Relaxed structures: GaAl3N4

In GaAl3N4, one N atom in 16 (site 1 of 4) was replaced by C or O. All runs used one cell of 32 atoms, in which the atoms and the lattice relaxed.

C substituting for N (site 1 of 4) in GaAl3N4 (Pm), 1 in 16, spin-polarized, relaxed in PBE (VASP):
32
Lattice="-5.0526 0 -5.447 5.11 0 -5.5002 5.0813 -6.3442 -0.0266" pbc="T T T"
N 3.147 -3.171 -10.054
Ga 0.066 0 -10.031
Al 2.585 -4.76 -9.14
N 0.673 -1.606 -9.093
Al 2.578 -1.595 -9.128
N 3.201 -4.755 -7.317
Al 5.134 -4.692 -7.331
Al 0.053 -1.653 -7.305
N -1.88 -1.589 -7.291
N 3.213 -1.6 -7.319
N 5.75 -3.135 -6.454
Al 2.63 0 -6.455
N 0.668 -3.209 -6.427
Al 2.581 -3.175 -6.409
Al -2.48 0 -6.378
C 0.602 0 -6.391
Ga 0.019 -3.155 -4.57
N 3.118 -3.173 -4.58
Ga 5.1 -3.189 -4.597
N 3.114 0 -4.595
N -2.007 0 -4.522
Ga -0.019 0 -4.544
Al 2.55 -4.749 -3.654
Al 2.556 -1.584 -3.667
N 5.735 -4.754 -3.616
N 0.644 -4.738 -3.62
N 0.654 -1.59 -3.589
Al 5.105 -4.769 -1.843
N 3.184 -4.744 -1.845
Al 0.024 -1.575 -1.817
N 0.638 0 -0.953
Al 2.552 -3.17 -0.935

O substituting for N (site 1 of 4) in GaAl3N4 (Pm), 1 in 16, spin-polarized, relaxed in PBE (VASP):
32
Lattice="-5.0565 0 -5.4579 5.1453 0 -5.5414 5.1009 -6.2898 -0.0417" pbc="T T T"
N 3.177 -3.139 -10.097
Ga 0.081 0 -10.083
Al 2.621 -4.726 -9.175
N 0.671 -1.609 -9.143
Al 2.577 -1.593 -9.148
Al 5.16 -4.702 -7.404
Al 0.059 -1.588 -7.362
N 3.249 -4.738 -7.34
N -1.852 -1.551 -7.299
N 3.257 -1.603 -7.347
O 0.892 0 -6.871
N 5.797 -3.176 -6.489
Al 2.696 0 -6.494
Al 2.615 -3.155 -6.429
N 0.696 -3.114 -6.447
Al -2.491 0 -6.357
N 3.132 -3.151 -4.597
Ga 5.114 -3.188 -4.63
Ga 0.013 -3.102 -4.589
N 3.125 0 -4.637
N -2.072 0 -4.488
Ga -0.061 0 -4.516
Al 2.576 -1.563 -3.675
N 0.626 -4.68 -3.643
Al 2.533 -4.697 -3.648
N 5.779 -4.712 -3.617
N 0.678 -1.578 -3.575
Al 5.13 -4.699 -1.851
N 3.213 -4.687 -1.848
Al 0.029 -1.591 -1.809
Al 2.571 -3.135 -0.929
N 0.632 0 -0.949
